Relaxed structures from a DFT study of interstitial Ni in InP (F-43m); neutral

They can include metastable forms, forms that only their symmetry keeps from distorting, and reference structures, such as a clean host or a free molecule. Many lattices were held, and may come from another functional.

A supercell with the defect (32 In, 1 Ni and 32 P atoms), relaxed in r2SCAN:
65
Lattice="0 11.8937 0 -11.8937 0 0 0 0 11.8937" pbc="T T T"
In -0.007 0.02 0.023
In -8.942 2.979 0.023
In -2.973 2.979 0.006
In -0.008 5.945 0.006
P -7.489 10.464 1.435
P -10.438 1.521 1.519
P -4.454 1.502 1.501
P -7.438 4.465 1.491
P -1.503 4.478 1.495
P -10.42 7.429 1.5
P -4.464 7.439 1.465
P -1.49 10.414 1.491
In -5.972 8.944 2.912
In -8.942 0.02 2.981
In -2.973 0.003 2.983
In -5.962 2.978 2.982
In -0.028 3 3.002
In -8.925 5.945 2.983
In -2.991 5.963 2.983
In -0.007 8.934 2.981
P -7.42 7.439 4.433
P -4.463 10.395 4.433
P -7.438 1.492 4.464
P -1.502 1.497 4.477
P -10.415 4.478 4.477
P -4.466 4.465 4.464
P -1.489 7.442 4.463
P -10.411 10.414 4.464
In -0.008 0.003 5.947
In -8.925 2.979 5.948
In -8.917 8.904 5.918
In -5.934 11.888 5.918
In -2.992 2.98 5.966
In -5.951 5.951 5.954
In -0.009 5.963 5.965
In -2.979 8.923 5.954
P -10.42 1.501 7.428
P -4.464 1.466 7.438
P -7.42 4.435 7.437
P -1.489 4.465 7.44
P -10.385 7.439 7.438
P -4.465 7.441 7.439
P -7.41 10.384 7.382
P -1.459 10.395 7.437
In -8.905 11.877 8.816
In -5.972 2.91 8.946
In -0.007 2.978 8.937
In -8.917 5.915 8.908
In -2.979 5.951 8.926
In -11.832 8.944 8.946
In -5.958 8.929 8.932
In -2.944 11.888 8.908
P -1.49 1.492 10.412
P -4.463 4.435 10.394
P -10.411 4.465 10.413
P -7.409 7.384 10.383
P -1.459 7.439 10.394
P -4.408 10.384 10.384
P -7.488 1.438 10.462
P -10.355 10.464 10.463
Ni -8.382 11.359 11.356
In -5.934 5.915 11.891
In -8.905 8.813 11.88
In -2.944 8.904 11.891
In -5.841 11.877 11.879

A supercell with the defect (108 In, 1 Ni and 108 P atoms), relaxed in r2SCAN:
217
Lattice="0 17.8406 0 -17.8406 0 0 0 0 17.8406" pbc="T T T"
In -5.942 0.001 0.001
In -0.012 0.024 0.023
In -14.89 2.985 0.023
In -8.917 2.978 -0.002
In -2.98 2.983 0.007
In -11.896 5.941 0.001
In -5.947 5.949 0.001
In -0.009 5.953 0.007
In -14.868 8.916 0.001
In -8.912 8.911 0
In -2.976 8.92 0.001
In -5.937 11.886 0
In -2.967 14.87 0.001
P -13.439 16.412 1.437
P -16.387 1.52 1.519
P -10.398 1.498 1.498
P -4.463 1.491 1.491
P -13.388 4.469 1.495
P -7.433 4.463 1.488
P -1.503 4.477 1.496
P -16.358 7.437 1.491
P -10.408 7.431 1.484
P -4.469 7.443 1.489
P -13.381 10.403 1.487
P -7.439 10.413 1.486
P -1.49 10.406 1.487
P -16.366 13.371 1.499
P -10.412 13.386 1.469
P -4.456 13.382 1.484
P -7.429 16.354 1.487
P -1.495 16.362 1.496
In -11.921 14.896 2.912
In -14.891 0.023 2.985
In -2.98 0.007 2.983
In -11.908 2.977 2.977
In -5.95 2.977 2.978
In -0.027 3.001 3
In -8.923 5.947 2.974
In -14.874 5.953 2.983
In -2.987 5.961 2.982
In -11.894 8.916 2.973
In -5.955 8.928 2.976
In -0.004 8.923 2.977
In -14.865 11.89 2.979
In -8.929 11.903 2.971
In -2.973 11.896 2.974
In -5.942 14.868 2.973
In -0.003 14.881 2.977
In -8.916 17.839 2.979
P -13.378 13.401 4.438
P -10.426 16.353 4.439
P -13.389 1.496 4.469
P -7.433 1.487 4.464
P -1.503 1.496 4.476
P -16.363 4.477 4.476
P -10.409 4.458 4.458
P -4.468 4.466 4.466
P -13.38 7.435 4.464
P -7.439 7.437 4.461
P -1.493 7.442 4.466
P -16.354 10.406 4.463
P -10.41 10.41 4.456
P -4.463 10.412 4.461
P -7.436 13.384 4.455
P -1.484 13.382 4.458
P -16.363 16.362 4.469
P -4.461 16.354 4.464
In -11.897 0.001 5.941
In -5.946 0.001 5.95
In -8.923 2.974 5.947
In -11.893 5.946 5.947
In -14.868 8.92 5.95
In -8.925 8.924 5.946
In -11.898 11.905 5.932
In -5.95 11.898 5.946
In 0 11.896 5.947
In -14.868 14.87 5.94
In -8.931 14.872 5.932
In -2.973 14.866 5.946
In -0.01 0.008 5.953
In -14.875 2.983 5.953
In -2.987 2.982 5.961
In -5.954 5.952 5.952
In -0.008 5.961 5.961
In -2.978 8.928 5.952
P -16.358 1.491 7.437
P -10.408 1.484 7.431
P -4.469 1.489 7.443
P -13.381 4.464 7.435
P -7.439 4.461 7.437
P -1.493 4.466 7.441
P -16.356 7.443 7.443
P -10.408 7.434 7.434
P -4.463 7.436 7.436
P -13.375 10.409 7.425
P -7.433 10.407 7.431
P -1.487 10.412 7.437
P -16.351 13.382 7.43
P -10.405 13.379 7.424
P -4.46 13.381 7.434
P -7.435 16.349 7.425
P -13.381 16.355 7.429
P -1.49 16.354 7.435
In -14.868 0.001 8.916
In -8.912 0 8.911
In -2.976 0.001 8.92
In -11.894 2.972 8.916
In -5.955 2.976 8.929
In -0.004 2.977 8.923
In -14.868 5.949 8.921
In -8.925 5.946 8.924
In -2.979 5.952 8.928
In -11.895 8.92 8.92
In -5.949 8.922 8.923
In -0.003 8.928 8.928
In -14.867 11.886 8.911
In -8.92 11.893 8.915
In -2.972 11.898 8.924
In -11.891 14.865 8.909
In -5.946 14.868 8.92
In 0.001 14.868 8.916
P -13.381 1.487 10.403
P -7.439 1.486 10.413
P -1.49 1.487 10.406
P -16.355 4.463 10.406
P -10.411 4.455 10.41
P -4.463 4.461 10.412
P -13.376 7.425 10.408
P -7.433 7.431 10.407
P -1.487 7.437 10.412
P -16.353 10.413 10.412
P -10.403 10.404 10.404
P -4.457 10.407 10.407
P -13.371 13.366 10.39
P -7.43 13.376 10.404
P -1.481 13.384 10.409
P -10.393 16.345 10.39
P -4.452 16.349 10.408
P -16.354 16.354 10.403
In -5.938 0 11.886
In -14.866 2.978 11.891
In -8.93 2.97 11.903
In -2.974 2.974 11.896
In -11.899 5.931 11.905
In -5.951 5.946 11.899
In 0 5.947 11.896
In -14.867 8.911 11.886
In -8.92 8.915 11.893
In -2.973 8.924 11.899
In -17.837 11.903 11.903
In -11.886 11.891 11.891
In -5.942 11.893 11.893
In -14.862 14.849 11.863
In -8.918 14.86 11.891
In -2.959 14.871 11.905
In -11.876 17.836 11.864
In -0.005 17.838 11.89
P -13.355 16.328 13.328
P -16.365 1.497 13.372
P -10.413 1.47 13.387
P -4.457 1.484 13.381
P -13.379 4.438 13.401
P -7.436 4.455 13.384
P -1.485 4.458 13.382
P -16.351 7.431 13.381
P -10.405 7.423 13.379
P -4.46 7.434 13.381
P -13.371 10.389 13.366
P -7.43 10.404 13.376
P -1.482 10.41 13.384
P -16.336 13.386 13.386
P -10.408 13.382 13.382
P -4.45 13.379 13.379
P -7.416 16.344 13.366
P -1.465 16.353 13.4
In -14.862 11.863 14.849
In -14.849 17.822 14.761
In -8.89 17.836 14.849
In -2.967 0.001 14.87
In -11.924 2.911 14.897
In -5.943 2.972 14.868
In -0.003 2.977 14.882
In -14.868 5.941 14.87
In -8.932 5.932 14.873
In -2.973 5.946 14.867
In -11.891 8.908 14.864
In -5.946 8.92 14.869
In 0.001 8.916 14.868
In -8.917 11.891 14.86
In -2.958 11.905 14.872
In -17.779 14.896 14.895
In -11.9 14.873 14.873
In -5.935 14.864 14.864
P -7.435 7.425 16.349
P -10.392 10.389 16.344
P -4.451 10.409 16.349
P -13.354 13.327 16.328
P -7.416 13.366 16.344
P -10.354 16.328 16.328
P -13.44 1.433 16.414
P -7.43 1.487 16.355
P -1.496 1.496 16.362
P -10.427 4.438 16.353
P -16.363 4.469 16.362
P -4.462 4.464 16.354
P -13.381 7.429 16.355
P -1.49 7.435 16.354
P -16.354 10.403 16.354
P -1.464 13.401 16.352
P -16.303 16.412 16.414
P -4.456 16.355 16.355
Ni -14.331 17.299 17.307
In -11.875 11.863 17.836
In -0.005 11.89 17.838
In -14.85 14.758 17.824
In -8.889 14.849 17.836
In -11.786 17.822 17.823

A supercell with the defect (32 In, 1 Ni and 32 P atoms), relaxed in HSE06 with r2SCAN's correction to the forces for the k-mesh:
65
Lattice="0 11.8446 0 -11.8446 0 0 0 0 11.8446" pbc="T T T"
In -0.005 0.015 0.016
In -8.901 2.966 0.019
In -2.961 2.967 0.005
In -0.008 5.921 0.004
P -7.444 10.408 1.446
P -10.389 1.506 1.507
P -4.434 1.497 1.496
P -7.408 4.446 1.486
P -1.492 4.455 1.487
P -10.378 7.397 1.495
P -4.442 7.403 1.461
P -1.483 10.371 1.485
In -5.938 8.896 2.909
In -8.899 0.015 2.967
In -2.961 0.001 2.97
In -5.934 2.968 2.969
In -0.022 2.981 2.984
In -8.887 5.921 2.97
In -2.972 5.933 2.97
In -0.007 8.895 2.968
P -7.407 1.486 4.445
P -4.446 4.447 4.446
P -7.391 7.408 4.421
P -1.483 7.411 4.446
P -10.367 10.371 4.445
P -4.446 10.353 4.42
P -1.493 1.488 4.455
P -10.37 4.455 4.454
In -0.008 0.002 5.923
In -8.887 2.967 5.923
In -2.975 2.966 5.937
In -5.926 5.928 5.93
In -0.007 5.933 5.935
In -8.881 8.872 5.899
In -2.967 8.887 5.93
In -5.914 11.838 5.898
P -10.378 1.497 7.395
P -4.441 1.46 7.404
P -7.39 4.421 7.407
P -1.485 4.447 7.408
P -10.343 7.402 7.404
P -4.448 7.412 7.41
P -7.385 10.347 7.36
P -1.457 10.353 7.407
In -8.876 11.836 8.79
In -5.936 2.908 8.898
In -0.008 2.968 8.896
In -8.879 5.895 8.876
In -2.968 5.928 8.888
In -11.792 8.896 8.899
In -5.935 8.895 8.896
In -2.935 11.839 8.876
P -7.384 7.361 10.346
P -4.399 10.347 10.347
P -7.445 1.45 10.406
P -1.483 1.487 10.369
P -10.368 4.446 10.37
P -4.445 4.421 10.353
P -1.459 7.408 10.354
P -10.329 10.408 10.406
Ni -8.347 11.305 11.306
In -5.913 5.895 11.842
In -8.875 8.788 11.836
In -2.938 8.872 11.843
In -5.829 11.836 11.836

A supercell with the defect (32 In, 1 Ni and 32 P atoms), relaxed in PBEsol with r2SCAN's correction to the forces for the k-mesh:
65
Lattice="0 11.8636 0 -11.8636 0 0 0 0 11.8636" pbc="T T T"
In -0.003 0.021 0.021
In -8.919 2.969 0.022
In -2.964 2.972 0.006
In -0.008 5.929 0.007
P -7.472 10.439 1.422
P -10.414 1.519 1.517
P -4.442 1.5 1.499
P -7.42 4.453 1.487
P -1.501 4.468 1.493
P -10.395 7.41 1.499
P -4.453 7.422 1.461
P -1.485 10.39 1.486
In -5.96 8.925 2.9
In -8.918 0.021 2.969
In -2.965 0.004 2.976
In -5.946 2.974 2.975
In -0.03 2.995 2.997
In -8.903 5.928 2.975
In -2.985 5.95 2.977
In -0.008 8.913 2.974
P -7.399 7.421 4.419
P -4.453 10.368 4.42
P -7.42 1.488 4.451
P -1.5 1.494 4.467
P -10.389 4.468 4.468
P -4.456 4.456 4.455
P -1.486 7.425 4.453
P -10.383 10.389 4.45
In -0.008 0.003 5.931
In -8.902 2.971 5.931
In -5.939 5.938 5.941
In -8.896 8.88 5.899
In -2.973 8.902 5.94
In -5.917 11.859 5.902
In -2.986 2.973 5.953
In -0.009 5.95 5.952
P -10.396 1.5 7.408
P -4.455 1.462 7.421
P -7.4 4.42 7.419
P -1.487 4.456 7.422
P -10.358 7.422 7.42
P -4.456 7.423 7.422
P -7.389 10.355 7.359
P -1.453 10.368 7.419
In -8.882 11.845 8.784
In -5.962 2.896 8.929
In -0.009 2.974 8.913
In -8.895 5.897 8.883
In -2.974 5.938 8.905
In -11.797 8.925 8.927
In -5.944 8.909 8.91
In -2.935 11.859 8.883
P -7.474 1.422 10.44
P -1.484 1.488 10.386
P -4.452 4.42 10.367
P -10.384 4.453 10.387
P -7.387 7.359 10.354
P -1.452 7.42 10.367
P -10.32 10.439 10.439
P -4.393 10.356 10.355
Ni -8.376 11.337 11.341
In -8.88 8.78 11.847
In -5.817 11.846 11.848
In -5.915 5.897 11.862
In -2.933 8.88 11.862
